Relaxed structures: TaMo3

Superlattices of TaMo3 and TaW3 were built with (110) interfaces. Each has n planes of Mo and then n of W, and n was varied. Each stands free: its atoms and lattice relaxed, so the two kinds of layer share one in-plane lattice. The two pure crystals are given unstrained, in the same structure.

TaMo3 (Fm-3m), relaxed in r2SCAN:
{"group": "Fm-3m", "cell": {"a": 6.365}, "sites": [["Mo", "4b", 0, 0, 0.5], ["Mo", "8c", 0.25, 0.25, 0.25], ["Ta", "4a", 0, 0, 0]]}

TaMo3 (Fm-3m), relaxed in HSE06:
{"group": "Fm-3m", "cell": {"a": 6.339}, "sites": [["Mo", "4b", 0, 0, 0.5], ["Mo", "8c", 0.25, 0.25, 0.25], ["Ta", "4a", 0, 0, 0]]}

Ta2Mo3W3 (Pmmm), 1 + 1 superlattice, relaxed in r2SCAN:
{"group": "Pmmm", "cell": {"a": 4.509, "b": 4.509, "c": 6.379}, "sites": [["Mo", "1f", 0.5, 0.5, 0], ["Mo", "2s", 0.5, 0, 0.2499], ["Ta", "1a", 0, 0, 0], ["Ta", "1h", 0.5, 0.5, 0.5], ["W", "1c", 0, 0, 0.5], ["W", "2r", 0, 0.5, 0.2498]]}

Ta2Mo3W3 (Pmmm), 1 + 1 superlattice, relaxed in PBEsol:
{"group": "Pmmm", "cell": {"a": 4.483, "b": 4.484, "c": 6.344}, "sites": [["Mo", "1f", 0.5, 0.5, 0], ["Mo", "2s", 0.5, 0, 0.2498], ["Ta", "1a", 0, 0, 0], ["Ta", "1h", 0.5, 0.5, 0.5], ["W", "1c", 0, 0, 0.5], ["W", "2r", 0, 0.5, 0.2497]]}

Ta2Mo3W3 (Pmmm), 1 + 1 superlattice, relaxed in HSE06:
{"group": "Pmmm", "cell": {"a": 4.495, "b": 4.5, "c": 6.362}, "sites": [["Mo", "1f", 0.5, 0.5, 0], ["Mo", "2s", 0.5, 0, 0.2497], ["Ta", "1a", 0, 0, 0], ["Ta", "1h", 0.5, 0.5, 0.5], ["W", "1c", 0, 0, 0.5], ["W", "2r", 0, 0.5, 0.2495]]}

Ta2Mo3W3 (Pmmn), 2 + 2 superlattice, relaxed in r2SCAN:
{"group": "Pmmn", "origin": 2, "cell": {"a": 4.513, "b": 6.375, "c": 9.018}, "sites": [["Mo", "2b", 0.25, 0.75, 0.6245], ["Mo", "4e", 0.25, 0.5001, 0.3751], ["Ta", "2a", 0.25, 0.25, 0.126], ["Ta", "2a", 0.25, 0.25, 0.6241], ["W", "2b", 0.25, 0.75, 0.1256], ["W", "4e", 0.25, 0.5001, 0.8749]]}

Ta2Mo3W3 (Pmmn), 2 + 2 superlattice, relaxed in PBEsol:
{"group": "Pmmn", "origin": 2, "cell": {"a": 4.491, "b": 6.337, "c": 8.963}, "sites": [["Mo", "2b", 0.25, 0.75, 0.6243], ["Mo", "4e", 0.25, 0.5002, 0.3753], ["Ta", "2a", 0.25, 0.25, 0.1262], ["Ta", "2a", 0.25, 0.25, 0.6239], ["W", "2b", 0.25, 0.75, 0.1258], ["W", "4e", 0.25, 0.5002, 0.8747]]}

Ta2Mo3W3 (Pmmn), 2 + 2 superlattice, relaxed in HSE06:
{"group": "Pmmn", "origin": 2, "cell": {"a": 4.5, "b": 6.356, "c": 8.995}, "sites": [["Mo", "2b", 0.25, 0.75, 0.624], ["Mo", "4e", 0.25, 0, 0.3753], ["Ta", "2a", 0.25, 0.25, 0.1264], ["Ta", "2a", 0.25, 0.25, 0.6235], ["W", "2b", 0.25, 0.75, 0.1261], ["W", "4e", 0.25, 0.5002, 0.8747]]}

TaW3 (Fm-3m), relaxed in r2SCAN:
{"group": "Fm-3m", "cell": {"a": 6.39}, "sites": [["Ta", "4a", 0, 0, 0], ["W", "4b", 0, 0, 0.5], ["W", "8c", 0.25, 0.25, 0.25]]}

TaW3 (Fm-3m), relaxed in HSE06:
{"group": "Fm-3m", "cell": {"a": 6.381}, "sites": [["Ta", "4a", 0, 0, 0], ["W", "4b", 0, 0, 0.5], ["W", "8c", 0.25, 0.25, 0.25]]}
